Relaxed structures: Bi3SbSe3Te3

Sheets with different numbers of (001) layers were taken from layered Bi3SbSe3Te3, stacked as in the bulk. Indices refer to the conventional cell of the ordered crystal (Pm). Each sheet stands free in vacuum, and its atoms and in-plane lattice relaxed.

Bi3SbSe3Te3 (Pm), relaxed in PBE+D3(BJ) (VASP):
{"group": "Pm", "cell": {"a": 7.341, "b": 4.236, "c": 10.077, "beta": 104.11}, "sites": [["Bi", "1a", 0.5957, 0, 0.7925], ["Bi", "1b", 0.0948, 0.5, 0.7795], ["Bi", "1b", 0.9079, 0.5, 0.2079], ["Sb", "1a", 0.3996, 0, 0.2131], ["Se", "1a", 0.2133, 0, 0.6246], ["Se", "1b", 0.2954, 0.5, 0.3639], ["Se", "1b", 0.7054, 0.5, 0.6326], ["Te", "1a", 0.0034, 0, 0.9934], ["Te", "1a", 0.7888, 0, 0.3878], ["Te", "1b", 0.4957, 0.5, 0.0047]]}

A sheet of Bi3SbSe3Te3 (Pm), 1 layer, relaxed in PBE+D3(BJ) (VASP):
10
Lattice="4.207 0 0 0 7.2962 0 0 0 20.4633" pbc="T T F"
Te 0 4.791 6.45
Se 2.103 1.283 6.743
Sb 0 2.412 8.228
Bi 2.103 6.101 8.231
Te 0 0.027 10.319
Te 2.103 3.625 10.26
Bi 0 4.862 12.38
Bi 2.103 1.214 12.452
Se 2.103 6.069 13.934
Se 0 2.45 13.958

A sheet of Bi3SbSe3Te3 (Pm), 2 layers, relaxed in PBE+D3(BJ) (VASP):
20
Lattice="4.2204 0 0 0 7.3167 0 0 0 30.3274" pbc="T T F"
Te 0 4.782 6.481
Se 2.11 1.254 6.768
Sb 0 2.382 8.24
Bi 2.11 6.09 8.257
Te 0 0.011 10.345
Te 2.11 3.597 10.267
Bi 0 4.838 12.356
Bi 2.11 1.199 12.47
Se 2.11 6.039 13.919
Se 0 2.449 13.988
Te 0 7.25 16.334
Se 2.11 3.706 16.577
Bi 2.11 1.248 18.104
Sb 0 4.84 18.072
Te 2.11 6.057 20.094
Te 0 2.464 20.183
Bi 0 7.307 22.221
Bi 2.11 3.655 22.304
Se 2.11 1.194 23.768
Se 0 4.893 23.802
